Relaxed structures from a DFT study of Ga on Ta's site in LiTaO3 (R3c)

They can include metastable forms and reference structures, such as a clean host or a free molecule. Learned potentials proposed many of the starting structures, and made any amorphous part.

A periodic cell (GaLi16O48Ta15, charge -2), relaxed in r2SCAN:
80
Lattice="5.1374 -8.8982 0 -5.1374 -8.8982 0 -5.1374 -2.9661 -9.201" pbc="T T T"
Li -7.66 -7.415 -9.19
Li -0.002 -11.855 -8.973
Ta -5.139 -14.828 -8.476
Ta -7.736 -10.383 -8.462
Ta -2.549 -10.401 -8.464
Ta -5.121 -5.9 -8.467
O -4.199 -19.496 -7.507
O -4.15 -16.161 -7.51
O -6.783 -15.01 -7.508
O -1.653 -15.047 -7.528
O -4.465 -13.306 -7.512
O -6.691 -11.701 -7.522
O -1.555 -11.681 -7.512
O -4.217 -10.579 -7.514
O -7.053 -8.846 -7.519
O -1.923 -8.832 -7.534
O -4.133 -7.258 -7.516
O -4.512 -4.407 -7.506
Li -5.134 -8.892 -6.906
Li -2.445 -13.314 -6.846
Li -0.024 -9 -6.836
Li -2.647 -4.369 -6.82
Ta -2.578 -16.308 -6.186
Ta -5.131 -11.875 -6.189
Ga 0 -11.859 -6.172
Ta -2.562 -7.409 -6.184
O -3.546 -17.638 -5.21
O -3.227 -14.792 -5.222
O -6.124 -13.191 -5.223
O -1.039 -13.196 -5.219
O -3.504 -12.041 -5.197
O -5.783 -10.331 -5.221
O -0.635 -10.305 -5.206
O -3.565 -8.74 -5.218
O -6.058 -7.611 -5.217
O -0.924 -7.606 -5.22
O -3.224 -5.902 -5.212
O -3.471 -3.198 -5.209
Li -0.009 -14.771 -4.666
Li -2.601 -1.516 -4.653
Li -2.518 -10.387 -4.633
Li 0.003 -5.923 -4.502
Ta -2.487 -13.33 -3.932
Ta -0.026 -8.973 -3.934
Ta -5.141 -8.896 -3.888
Ta -2.617 -4.381 -3.93
O -1.641 -17.983 -2.908
O -1.562 -14.679 -2.903
O -4.191 -13.565 -2.943
O 0.923 -13.547 -2.892
O -1.918 -11.813 -2.895
O -4.146 -10.22 -2.91
O 1.007 -10.223 -2.894
O -1.66 -9.096 -2.902
O -4.48 -7.375 -2.914
O 0.627 -7.388 -2.942
O -1.567 -5.747 -2.945
O -1.904 -2.904 -2.908
Li 0.003 -11.86 -2.274
Li -2.523 -7.372 -2.262
Li 2.518 -7.391 -2.259
Li 0.023 -3.01 -2.277
Ta -0.002 -14.843 -1.588
Ta -2.572 -10.369 -1.586
Ta 2.58 -10.38 -1.584
Ta -0.001 -5.931 -1.633
O -0.992 -16.155 -0.608
O -0.642 -13.298 -0.614
O -3.562 -11.703 -0.612
O 1.572 -11.702 -0.612
O -0.922 -10.577 -0.607
O -3.222 -8.855 -0.606
O 1.924 -8.854 -0.615
O -1.019 -7.245 -0.643
O 1.644 -6.159 -0.64
O -3.493 -6.13 -0.612
O -0.626 -4.397 -0.639
O -0.923 -1.677 -0.603
Li -0.009 -8.855 -0.014
Li 2.548 -4.48 -0.002

A periodic cell (GaLi16O48Ta15), relaxed in r2SCAN:
80
Lattice="5.1374 -8.8982 0 -5.1374 -8.8982 0 -5.1374 -2.9661 -9.201" pbc="T T T"
Li -7.648 -7.406 -9.193
Li -5.134 -11.881 -9.131
Li -2.598 -7.416 -9.138
Ta -5.146 -14.843 -8.503
Ta -2.572 -10.405 -8.469
Ta -5.102 -5.872 -8.498
Ta -7.737 -10.386 -8.44
O -1.62 -15.024 -7.563
O -4.506 -4.326 -7.597
O -4.219 -19.41 -7.487
O -4.114 -16.102 -7.47
O -6.794 -15.038 -7.517
O -4.536 -13.299 -7.495
O -1.666 -11.771 -7.511
O -6.748 -11.707 -7.453
O -4.248 -10.592 -7.514
O -1.933 -8.875 -7.506
O -7.023 -8.837 -7.514
O -4.122 -7.233 -7.529
Li -2.64 -13.389 -6.98
Li -2.617 -4.485 -6.978
Li -5.116 -8.883 -6.858
Li 0.005 -8.859 -6.845
Ga -0.122 -11.688 -6.437
Ta -2.496 -16.307 -6.217
Ta -5.14 -11.859 -6.173
Ta -2.572 -7.423 -6.199
O -2.968 -14.654 -5.269
O -3.534 -17.546 -5.199
O -6.231 -13.136 -5.201
O -3.465 -12.084 -5.215
O -5.777 -10.333 -5.202
O -0.659 -10.243 -5.241
O -3.555 -8.744 -5.209
O -6.008 -7.632 -5.222
O -0.911 -7.555 -5.243
O -3.209 -5.907 -5.201
O -0.389 -13.096 -5.058
O 0.973 -12.34 -4.912
Li -2.529 -10.388 -4.617
Li -5.078 -6.032 -4.523
Li 0.03 -5.958 -4.543
Li -2.493 -19.069 -4.422
Ta -0.055 -8.916 -3.967
Ta -5.106 -8.911 -3.859
Ta -2.628 -13.329 -3.813
Ta -2.575 -4.556 -3.835
Li 0.072 -11.889 -3.084
O -1.881 -11.784 -2.956
O 0.629 -7.313 -2.964
O -2.032 -2.901 -3.018
O -1.641 -18.008 -2.929
O -1.567 -14.632 -2.885
O -4.231 -13.522 -2.929
O -4.122 -10.234 -2.902
O 1.01 -10.169 -2.949
O -1.651 -9.07 -2.897
O -4.505 -7.379 -2.888
O -1.581 -5.815 -2.879
O 0.975 -13.635 -2.771
Li 2.545 -7.427 -2.309
Li -2.598 -7.443 -2.205
Li -0.062 -2.945 -2.228
Ta -2.52 -10.374 -1.582
Ta 2.515 -10.39 -1.588
Ta -0.016 -14.835 -1.515
Ta 0.007 -6.006 -1.538
O -0.614 -4.412 -0.663
O -0.93 -1.723 -0.695
O -1.011 -16.21 -0.595
O -3.54 -11.701 -0.631
O 1.583 -11.706 -0.579
O -0.924 -10.561 -0.567
O 1.89 -8.856 -0.628
O -3.188 -8.842 -0.608
O -0.987 -7.281 -0.572
O -3.493 -6.151 -0.569
O 1.666 -6.141 -0.617
O -0.682 -13.355 -0.518
Li 0.005 -0.049 -0.032

A periodic cell (GaLi16O48Ta15, atomic moments summing to 1.7 μB), relaxed in r2SCAN:
80
Lattice="5.1374 -8.8982 0 -5.1374 -8.8982 0 -5.1374 -2.9661 -9.201" pbc="T T T"
Li -5.152 -11.855 -9.188
Li -7.686 -7.403 -9.18
Li -2.563 -7.436 -9.179
Li -0.002 -11.865 -9.086
Ta -5.14 -14.831 -8.468
Ta -7.743 -10.382 -8.469
Ta -2.55 -10.412 -8.466
Ta -5.115 -5.9 -8.466
O -4.222 -19.468 -7.534
O -4.126 -16.14 -7.498
O -6.775 -15.044 -7.498
O -1.631 -15.026 -7.519
O -4.499 -13.297 -7.505
O -6.716 -11.695 -7.518
O -1.569 -11.72 -7.542
O -4.222 -10.583 -7.515
O -1.915 -8.862 -7.527
O -7.05 -8.839 -7.521
O -4.127 -7.267 -7.515
O -4.472 -4.403 -7.538
Li -2.548 -13.328 -6.897
Li -5.135 -8.895 -6.872
Li 0.014 -8.917 -6.889
Li -2.596 -4.447 -6.881
Ga 0.002 -11.862 -6.371
Ta -2.54 -16.324 -6.196
Ta -5.145 -11.839 -6.198
Ta -2.588 -7.439 -6.192
O -3.553 -17.612 -5.204
O -3.133 -14.737 -5.239
O -6.215 -13.143 -5.237
O -0.956 -13.143 -5.212
O -3.527 -12.069 -5.195
O -0.635 -10.4 -5.211
O -5.793 -10.317 -5.222
O -3.57 -8.761 -5.217
O -0.917 -7.708 -5.234
O -6.038 -7.611 -5.216
O -3.194 -5.914 -5.205
O -3.546 -3.156 -5.215
Li -2.558 -10.402 -4.578
Li 2.547 -10.379 -4.581
Li -5.119 -5.912 -4.595
Li 0.001 -5.939 -4.54
Ta -2.58 -13.333 -3.864
Ta -5.14 -8.898 -3.875
Ta 0.021 -8.897 -3.864
Ta -2.573 -4.469 -3.862
O -1.646 -18 -2.913
O -1.571 -14.657 -2.907
O -4.231 -13.555 -2.93
O 0.919 -13.537 -2.917
O -1.909 -11.815 -2.917
O -4.133 -10.219 -2.911
O 0.999 -10.234 -2.916
O -1.631 -9.105 -2.909
O -4.487 -7.363 -2.918
O 0.656 -7.356 -2.932
O -1.554 -5.791 -2.93
O -1.925 -2.927 -2.915
Li -2.554 -7.412 -2.26
Li 2.56 -7.406 -2.253
Li -0.001 -2.976 -2.257
Li 0.002 -11.865 -2.236
Ta -0.006 -14.838 -1.581
Ta -2.567 -10.375 -1.582
Ta 2.576 -10.388 -1.579
Ta 0.002 -5.933 -1.544
O -0.998 -16.154 -0.621
O -0.631 -13.299 -0.612
O -3.563 -11.715 -0.625
O 1.567 -11.697 -0.609
O -0.926 -10.592 -0.606
O -3.21 -8.851 -0.62
O 1.919 -8.85 -0.628
O -1.007 -7.26 -0.627
O -3.484 -6.127 -0.623
O 1.655 -6.144 -0.625
O -0.643 -4.397 -0.624
O -0.92 -1.692 -0.619

A periodic cell (GaLi16O48Ta15, charge +2), relaxed in r2SCAN:
80
Lattice="5.1374 -8.8982 0 -5.1374 -8.8982 0 -5.1374 -2.9661 -9.201" pbc="T T T"
Li -2.661 -16.346 -9.17
Li -5.145 -11.897 -9.116
Li -2.548 -7.392 -9.126
Ta -5.192 -6.117 -8.558
Ta -5.153 -14.821 -8.495
Ta -2.591 -10.375 -8.502
Ta -7.732 -10.36 -8.434
O -1.575 -11.743 -7.578
O -4.251 -19.273 -7.52
O -4.064 -16.06 -7.499
O -6.771 -15.096 -7.512
O -4.541 -13.272 -7.522
O -4.214 -10.596 -7.499
O -1.88 -8.907 -7.504
O -7.054 -8.804 -7.511
O -4.133 -7.329 -7.515
O -1.57 -14.941 -7.413
O -6.731 -11.657 -7.446
O -4.322 -4.499 -7.445
Li -2.633 -13.325 -7.022
Li -5.109 -17.55 -6.915
Li -7.552 -13.376 -6.879
Li -5.148 -8.924 -6.84
Ga -0.222 -11.283 -6.429
Ta -5.134 -11.85 -6.171
Ta -2.578 -7.479 -6.181
Ta -2.531 -16.296 -6.148
O 0.317 -13.184 -6.069
O -3.762 -3.445 -5.428
O -3.573 -17.58 -5.189
O -3.121 -14.703 -5.184
O -6.174 -13.174 -5.214
O -3.433 -12.112 -5.215
O -5.773 -10.34 -5.191
O -3.563 -8.787 -5.195
O -6.032 -7.63 -5.19
O -0.9 -7.637 -5.239
O -3.151 -5.977 -5.162
O -0.775 -10.323 -5.046
Li -5.153 -14.878 -4.747
Li -2.612 -10.417 -4.493
Li -5.032 -6.075 -4.465
Li -2.508 -19.104 -4.428
Ta -5.118 -8.912 -3.858
Ta -0.064 -8.927 -3.885
Ta -2.557 -4.547 -3.847
Ta -2.795 -13.333 -3.731
O -1.57 -14.598 -2.979
O 0.881 -13.569 -2.968
O -2.018 -2.908 -3.014
O -1.637 -18.029 -2.909
O -1.959 -11.823 -2.9
O -4.129 -10.231 -2.879
O 1.007 -10.197 -2.918
O -4.508 -7.361 -2.918
O 0.639 -7.331 -2.913
O -4.355 -13.468 -2.805
O -1.657 -9.057 -2.822
O -1.609 -5.807 -2.849
Li -0.015 -11.855 -2.355
Li -2.531 -16.326 -2.328
Li -0.117 -2.863 -2.284
Li -2.638 -7.426 -2.206
Ta -0.017 -14.819 -1.577
Ta 2.532 -10.387 -1.572
Ta -0.015 -6.077 -1.561
Ta -2.581 -10.349 -1.532
O -1.056 -16.148 -0.68
O -0.649 -13.303 -0.602
O 1.551 -11.723 -0.626
O -0.932 -10.577 -0.592
O 1.903 -8.864 -0.611
O -1.014 -7.306 -0.559
O -3.5 -6.145 -0.635
O 1.625 -6.114 -0.593
O -0.72 -4.483 -0.566
O -0.937 -1.762 -0.632
O -3.585 -11.666 -0.519
O -3.25 -8.85 -0.546
Li 5.056 -8.919 -0.083

A periodic cell (GaLi16O48Ta15, charge +2, atomic moments summing to 1.7 μB), relaxed in r2SCAN:
80
Lattice="5.1374 -8.8982 0 -5.1374 -8.8982 0 -5.1374 -2.9661 -9.201" pbc="T T T"
Li -2.719 -16.348 -9.152
Li -5.116 -11.912 -9.126
Li -2.549 -7.427 -9.138
Ta -5.259 -6.207 -8.676
Ta -5.169 -14.816 -8.473
Ta -7.694 -10.368 -8.462
Ta -2.529 -10.386 -8.436
O -4.214 -19.325 -7.552
O -4.119 -16.098 -7.497
O -6.798 -15.021 -7.496
O -1.651 -15.033 -7.528
O -4.512 -13.27 -7.524
O -6.702 -11.669 -7.462
O -1.464 -11.669 -7.484
O -4.176 -10.585 -7.472
O -7.049 -8.828 -7.517
O -1.905 -8.824 -7.521
O -4.153 -7.276 -7.52
O -4.496 -4.598 -7.338
Li -2.574 -13.325 -7.041
Li -5.134 -17.635 -6.917
Li -5.141 -8.916 -6.808
Li -7.578 -13.314 -6.75
Ga 0.042 -11.373 -6.269
Ta -2.556 -16.306 -6.167
O -0.019 -13.455 -6.19
Ta -5.108 -11.851 -6.175
Ta -2.586 -7.428 -6.174
O -3.533 -3.164 -5.297
O -3.592 -17.6 -5.205
O -3.087 -14.702 -5.204
O -6.149 -13.159 -5.206
O -3.418 -12.109 -5.216
O -5.763 -10.341 -5.189
O -3.575 -8.736 -5.202
O -6.052 -7.637 -5.206
O -0.939 -7.611 -5.201
O -3.191 -5.885 -5.196
O -0.756 -10.298 -5.076
Li -0.073 -5.964 -4.635
Li -2.606 -10.402 -4.539
Li 2.576 -10.315 -4.498
Li -5.049 -6.096 -4.46
Ta -5.142 -8.908 -3.863
Ta -0.065 -8.941 -3.893
Ta -2.564 -4.462 -3.85
Ta -2.767 -13.334 -3.751
O -1.544 -14.6 -2.988
O 0.893 -13.523 -2.957
O -1.634 -18.013 -2.883
O -1.943 -11.827 -2.914
O -4.125 -10.219 -2.896
O 1.007 -10.173 -2.878
O -4.51 -7.347 -2.931
O 0.68 -7.329 -2.944
O -1.578 -5.789 -2.919
O -1.949 -2.901 -2.929
O -4.327 -13.485 -2.815
O -1.655 -9.066 -2.827
Li -5.209 -11.763 -2.355
Li -2.512 -16.317 -2.279
Li -0.024 -11.838 -2.275
Li -2.628 -7.392 -2.29
Ta -0.004 -14.807 -1.585
Ta 2.538 -10.381 -1.555
Ta 0.006 -6.118 -1.594
Ta -2.589 -10.361 -1.544
O -1.044 -16.119 -0.658
O -3.49 -6.16 -0.653
O -0.641 -13.294 -0.604
O -3.614 -11.708 -0.569
O 1.547 -11.701 -0.609
O -0.939 -10.59 -0.602
O 1.955 -8.859 -0.553
O -1.006 -7.347 -0.606
O 1.613 -6.136 -0.586
O -0.796 -4.535 -0.638
O -0.92 -1.731 -0.584
O -3.26 -8.896 -0.523
Li 5.068 -8.853 -0.022

A periodic cell (GaLi16O48Ta15, charge +4), relaxed in r2SCAN:
80
Lattice="5.1374 -8.8982 0 -5.1374 -8.8982 0 -5.1374 -2.9661 -9.201" pbc="T T T"
Li -5.114 -11.955 -9.174
Li -7.703 -16.108 -9.121
Ta -2.801 -10.069 -8.731
Ta -5.284 -6.158 -8.664
Ta -7.631 -10.412 -8.572
Ta -5.176 -14.83 -8.495
Li -5.227 -17.775 -7.992
O -4.258 -19.479 -7.709
O -4.548 -13.276 -7.553
O -4.177 -16.162 -7.506
O -1.726 -15.114 -7.509
O -6.815 -15.019 -7.506
O -6.708 -11.69 -7.493
O -4.187 -10.554 -7.508
O -7.079 -8.88 -7.539
O -1.957 -8.851 -7.497
O -4.181 -7.174 -7.478
O -4.754 -4.424 -7.147
Li -2.838 -13.6 -6.864
Li -5.138 -8.883 -6.787
Li -2.538 -4.416 -6.726
O -0.762 -13.154 -6.487
Ta -2.608 -16.413 -6.199
Ta -5.126 -11.864 -6.211
Ta -2.528 -7.392 -6.16
Ga 0.825 -10.658 -5.924
O -3.563 -17.867 -5.252
O -3.366 -12.165 -5.344
O -3.157 -14.815 -5.22
O -0.657 -13.263 -5.179
O -6.091 -13.15 -5.177
O -5.716 -10.345 -5.201
O -3.577 -8.69 -5.205
O -6.127 -7.679 -5.186
O -3.176 -5.83 -5.206
O -3.314 -3.054 -5.168
O -0.719 -10.334 -5.051
O -0.937 -7.575 -5.124
Li -5.143 -14.817 -4.795
Li -2.592 -10.424 -4.78
Li -5.002 -6.135 -4.526
Li -7.468 -10.375 -4.293
Ta -5.102 -8.934 -3.881
Ta -2.624 -4.344 -3.909
Ta -2.7 -13.322 -3.844
Ta -0.141 -8.925 -3.837
O -1.56 -14.629 -2.989
O 0.711 -7.322 -2.959
O -1.599 -18.048 -2.872
O -4.29 -13.487 -2.927
O 0.907 -13.502 -2.897
O -1.946 -11.844 -2.914
O -4.128 -10.26 -2.915
O -4.532 -7.348 -2.933
O -1.627 -5.777 -2.917
Li -2.495 -16.344 -2.791
O 0.994 -10.101 -2.788
O -1.702 -9.052 -2.83
O -1.932 -2.9 -2.824
Li -5.183 -11.814 -2.406
Li -0.007 -11.794 -2.299
Li -2.692 -7.412 -2.314
Ta -0.124 -6.037 -1.795
Ta -0.022 -14.806 -1.643
Ta -2.601 -10.404 -1.585
Ta 2.553 -10.354 -1.506
O -0.774 -4.459 -0.662
O -0.657 -13.346 -0.553
O 1.549 -11.684 -0.582
O -0.957 -10.634 -0.63
O -3.22 -8.863 -0.623
O -0.958 -7.299 -0.647
O -3.525 -6.162 -0.648
O 1.55 -5.872 -0.634
O -1.028 -16.073 -0.522
O -3.662 -11.643 -0.539
O 1.98 -8.805 -0.481
O -0.958 -1.629 -0.438
Li -5.1 -8.797 -0.072
Li 2.412 -13.378 -0.017

A periodic cell (GaLi16O48Ta15, charge -1, atomic moments summing to 0.8 μB), relaxed in r2SCAN:
80
Lattice="5.1374 -8.8982 0 -5.1374 -8.8982 0 -5.1374 -2.9661 -9.201" pbc="T T T"
Li -5.135 -11.862 -9.18
Li -2.597 -7.456 -9.171
Li -0.009 -11.879 -9.055
Ta -5.16 -14.843 -8.482
Ta -7.737 -10.39 -8.469
Ta -2.547 -10.41 -8.461
Ta -5.108 -5.898 -8.48
O -4.212 -19.45 -7.525
O -4.145 -16.136 -7.489
O -6.793 -15.014 -7.514
O -1.641 -15.02 -7.54
O -4.506 -13.291 -7.536
O -6.713 -11.691 -7.497
O -1.57 -11.697 -7.482
O -4.217 -10.591 -7.516
O -7.042 -8.834 -7.535
O -1.93 -8.833 -7.538
O -4.134 -7.253 -7.514
O -4.501 -4.382 -7.55
Li -2.586 -13.329 -6.953
Li -5.118 -8.904 -6.891
Li -0.028 -8.95 -6.839
Li -2.652 -4.403 -6.823
Ga 0.057 -11.794 -6.27
Ta -2.534 -16.328 -6.214
Ta -5.14 -11.878 -6.187
Ta -2.571 -7.42 -6.185
O -3.087 -14.709 -5.267
O -3.53 -17.579 -5.187
O -6.117 -13.189 -5.207
O -0.888 -13.207 -5.163
O -3.469 -12.07 -5.227
O -5.772 -10.334 -5.221
O -0.607 -10.288 -5.222
O -3.556 -8.749 -5.214
O -6.03 -7.622 -5.23
O -0.918 -7.602 -5.234
O -3.216 -5.906 -5.208
O -3.502 -3.208 -5.209
Li -2.505 -10.403 -4.649
Li 2.531 -10.405 -4.586
Li -5.097 -5.976 -4.57
Li -0.01 -5.963 -4.512
Ta -0.033 -8.954 -3.937
Ta -5.141 -8.918 -3.881
Ta -2.626 -4.389 -3.934
Ta -2.623 -13.338 -3.842
O 0.618 -7.331 -2.962
O -1.644 -17.985 -2.916
O -1.596 -14.659 -2.891
O 0.896 -13.559 -2.905
O -4.234 -13.521 -2.929
O -1.888 -11.806 -2.941
O -4.147 -10.235 -2.906
O 1.001 -10.195 -2.896
O -1.665 -9.088 -2.917
O -4.501 -7.369 -2.922
O -1.593 -5.734 -2.909
O -1.935 -2.891 -2.928
Li 0.016 -11.862 -2.267
Li -2.562 -7.389 -2.281
Li 2.503 -7.416 -2.268
Li -0.037 -2.989 -2.224
Ta -0.006 -14.844 -1.58
Ta -2.566 -10.369 -1.595
Ta 2.569 -10.385 -1.586
Ta -0.039 -5.97 -1.593
O -0.998 -16.163 -0.609
O -0.649 -13.303 -0.609
O -3.548 -11.71 -0.629
O 1.564 -11.704 -0.617
O -0.923 -10.581 -0.621
O -3.211 -8.852 -0.615
O 1.931 -8.855 -0.609
O -1.016 -7.279 -0.621
O 1.624 -6.159 -0.631
O -3.495 -6.131 -0.614
O -0.625 -4.395 -0.636
O -0.917 -1.689 -0.633
Li -2.527 -4.443 -0.007

A periodic cell (GaLi16O48Ta15, charge +1, atomic moments summing to 0.8 μB), relaxed in r2SCAN:
80
Lattice="5.1374 -8.8982 0 -5.1374 -8.8982 0 -5.1374 -2.9661 -9.201" pbc="T T T"
Li -5.131 -11.924 -9.158
Li -7.667 -7.398 -9.187
Li -2.586 -7.399 -9.137
Ta -5.156 -14.851 -8.486
Ta -7.718 -10.38 -8.454
Ta -2.614 -10.377 -8.496
Ta -5.121 -5.877 -8.483
O -4.241 -19.345 -7.56
O -4.554 -4.305 -7.581
O -4.118 -16.102 -7.48
O -6.802 -15.044 -7.529
O -1.64 -15.009 -7.543
O -4.564 -13.279 -7.526
O -1.729 -11.766 -7.531
O -4.263 -10.588 -7.521
O -1.946 -8.87 -7.521
O -7.034 -8.833 -7.516
O -4.131 -7.213 -7.506
O -6.793 -11.708 -7.422
Li -2.684 -13.387 -7.002
Li -2.632 -4.491 -6.999
Li -5.144 -17.707 -6.853
Li -5.118 -8.877 -6.873
Ga -0.177 -11.568 -6.597
Ta -2.497 -16.309 -6.2
Ta -5.166 -11.859 -6.182
Ta -2.58 -7.42 -6.185
O -3.023 -14.661 -5.254
O -0.637 -10.259 -5.282
O -0.913 -7.591 -5.251
O -3.529 -17.556 -5.196
O -6.192 -13.16 -5.177
O -3.472 -12.098 -5.223
O -5.784 -10.329 -5.21
O -3.56 -8.751 -5.215
O -6.009 -7.611 -5.219
O -3.186 -5.891 -5.18
O -0.01 -12.886 -5.114
O 1.216 -12.283 -5.036
Li -2.509 -10.405 -4.637
Li 0.028 -6.025 -4.574
Li -2.502 -19.105 -4.438
Li -5.056 -6.029 -4.425
Ta -0.04 -8.957 -3.962
Ta -5.115 -8.919 -3.875
Ta -2.733 -13.342 -3.781
Ta -2.5 -4.58 -3.776
O -1.541 -14.605 -2.961
O -1.899 -11.818 -2.974
O 1.013 -10.232 -2.964
O -1.975 -2.926 -2.98
O -1.646 -18.016 -2.938
O -4.311 -13.525 -2.889
O -4.139 -10.239 -2.901
O -1.653 -9.108 -2.929
O -4.509 -7.377 -2.903
O 0.618 -7.34 -2.948
O 0.98 -13.604 -2.823
O -1.581 -5.883 -2.834
Li -2.585 -16.329 -2.343
Li 0.013 -11.886 -2.281
Li -2.608 -7.488 -2.218
Li -0.075 -2.933 -2.189
Ta -2.545 -10.381 -1.6
Ta 2.523 -10.379 -1.595
Ta -0.005 -14.847 -1.544
Ta -0.008 -6.032 -1.511
O -0.936 -1.729 -0.688
O -1.018 -16.185 -0.617
O -0.66 -13.322 -0.589
O -3.558 -11.692 -0.619
O 1.555 -11.706 -0.617
O -0.912 -10.607 -0.636
O -3.18 -8.851 -0.622
O 1.888 -8.853 -0.646
O -3.481 -6.152 -0.606
O 1.675 -6.127 -0.63
O -0.621 -4.437 -0.616
O -0.974 -7.319 -0.54
Li -5.128 -8.949 -0.161

A periodic cell (GaLi16O48Ta15, charge +3, atomic moments summing to 0.9 μB), relaxed in r2SCAN:
80
Lattice="5.1374 -8.8982 0 -5.1374 -8.8982 0 -5.1374 -2.9661 -9.201" pbc="T T T"
Li -5.115 -11.944 -9.179
Li -7.706 -16.111 -9.117
Ta -2.786 -10.08 -8.727
Ta -7.641 -10.401 -8.563
Ta -5.275 -6.149 -8.569
Ta -5.161 -14.835 -8.5
Li -5.22 -17.764 -8.019
O -4.261 -19.435 -7.705
O -4.166 -16.172 -7.522
O -1.709 -15.102 -7.473
O -6.808 -15.041 -7.517
O -4.523 -13.292 -7.549
O -6.705 -11.696 -7.505
O -4.185 -10.567 -7.517
O -7.079 -8.883 -7.535
O -1.928 -8.885 -7.487
O -4.157 -7.239 -7.485
O -4.742 -4.412 -7.287
Li -2.79 -13.587 -6.812
Li -5.14 -8.903 -6.787
Li -2.601 -4.413 -6.775
O -0.594 -12.78 -6.492
Ta -2.619 -16.407 -6.191
Ta -5.13 -11.881 -6.216
Ta -2.519 -7.405 -6.163
Ga 0.783 -10.656 -5.922
O -0.79 -13.462 -5.345
O -3.373 -12.166 -5.342
O -3.575 -17.861 -5.245
O -3.202 -14.841 -5.197
O -6.099 -13.162 -5.192
O -5.706 -10.358 -5.203
O -3.569 -8.7 -5.198
O -6.133 -7.707 -5.188
O -3.169 -5.84 -5.227
O -3.324 -3.039 -5.176
O -0.937 -7.567 -5.116
O -0.735 -10.31 -5.017
Li -2.595 -10.429 -4.753
Li -5.161 -14.819 -4.735
Li -5.011 -6.151 -4.63
Li -7.472 -10.381 -4.31
Ta -5.102 -8.942 -3.881
Ta -2.641 -4.336 -3.936
Ta -2.694 -13.324 -3.843
Ta -0.142 -8.905 -3.811
O -1.579 -14.638 -2.984
O -4.527 -7.348 -2.953
O -1.604 -18.049 -2.88
O -4.288 -13.469 -2.921
O 0.888 -13.503 -2.931
O -1.949 -11.843 -2.911
O -4.13 -10.265 -2.904
O 0.695 -7.302 -2.93
O -1.629 -5.759 -2.922
Li -2.515 -16.343 -2.764
O 0.989 -10.096 -2.779
O -1.704 -9.041 -2.807
O -1.937 -2.906 -2.837
Li -0.009 -11.793 -2.312
Li -2.691 -7.397 -2.304
Li -0.062 -2.907 -2.299
Ta -0.144 -5.99 -1.767
Ta -0.026 -14.816 -1.663
Ta -2.611 -10.408 -1.563
Ta 2.566 -10.367 -1.51
O -3.522 -6.16 -0.671
O -0.65 -13.353 -0.562
O 1.55 -11.697 -0.591
O -0.953 -10.632 -0.624
O -3.227 -8.865 -0.61
O -0.967 -7.288 -0.645
O 1.565 -5.886 -0.635
O -0.76 -4.445 -0.629
O -1.018 -16.086 -0.535
O -3.648 -11.637 -0.508
O 1.997 -8.82 -0.473
O -0.947 -1.666 -0.484
Li 2.437 -13.379 -0.015
Li -5.086 -8.838 -0.004

A periodic cell (GaLi16O48Ta15, charge +2), relaxed in r2SCAN:
80
Lattice="5.1374 -8.8982 0 -5.1374 -8.8982 0 -5.1374 -2.9661 -9.201" pbc="T T T"
Li -2.606 -16.29 -9.164
Li -7.658 -16.217 -9.2
Li -4.945 -11.97 -9.159
Ta -7.353 -10.37 -8.741
Ta -2.656 -10.184 -8.588
Ta -5.132 -14.808 -8.503
Ta -5.139 -5.931 -8.51
O -4.115 -16.13 -7.555
O -4.463 -13.269 -7.551
O -1.934 -8.753 -7.557
O -4.432 -4.368 -7.603
O -6.765 -15.006 -7.528
O -1.635 -15.05 -7.523
O -6.704 -11.685 -7.516
O -4.185 -10.563 -7.527
O -7.085 -8.906 -7.541
O -4.143 -7.235 -7.523
O -1.452 -11.437 -7.342
Li -7.614 -13.323 -7.009
Li -5.235 -17.536 -6.853
Li -2.535 -13.344 -6.79
Li -5.14 -8.884 -6.809
O -0.402 -10.733 -6.589
Ta -2.579 -16.318 -6.218
Ta -5.11 -11.889 -6.183
Ta -2.605 -7.364 -6.184
Ga 0.288 -12.51 -6.005
O -3.663 -17.708 -5.34
O -3.227 -14.843 -5.201
O -1.006 -13.414 -5.2
O -6.087 -13.205 -5.214
O -3.454 -12.112 -5.24
O -0.855 -10.442 -5.202
O -5.738 -10.346 -5.219
O -3.584 -8.686 -5.212
O -6.097 -7.672 -5.229
O -0.938 -7.626 -5.237
O -3.24 -5.831 -5.229
O -3.361 -3.123 -5.156
Li -5.133 -14.836 -4.726
Li -7.693 -10.341 -4.72
Li -2.7 -10.378 -4.6
Li -5.139 -6.06 -4.476
Ta -2.458 -13.352 -3.919
Ta -5.162 -8.91 -3.889
Ta 0.058 -8.86 -3.898
Ta -2.548 -4.379 -3.887
O -4.199 -13.501 -2.955
O -1.616 -9.139 -2.979
O 0.702 -7.367 -2.957
O -1.657 -17.993 -2.923
O -1.559 -14.675 -2.852
O 0.989 -13.565 -2.871
O -1.904 -11.838 -2.907
O -4.101 -10.189 -2.924
O 1.023 -10.195 -2.913
O -4.515 -7.351 -2.941
O -1.54 -5.815 -2.94
O -1.85 -2.926 -2.87
Li -2.59 -7.438 -2.721
Li -2.527 -16.309 -2.34
Li 0.036 -11.863 -2.267
Li -5.083 -11.766 -2.287
Ta 0.03 -5.776 -1.766
Ta 0.026 -14.84 -1.553
Ta -2.539 -10.373 -1.602
Ta 2.587 -10.387 -1.595
O -3.57 -11.686 -0.652
O -0.759 -7.325 -0.66
O 1.683 -6.054 -0.684
O -0.609 -13.285 -0.625
O 1.572 -11.683 -0.634
O -0.901 -10.563 -0.631
O -3.182 -8.841 -0.571
O -0.648 -4.431 -0.619
O -0.899 -1.699 -0.625
O -0.939 -16.147 -0.544
O 2.058 -8.848 -0.529
O -3.469 -6.195 -0.54
Li -5.123 -8.965 -0.08
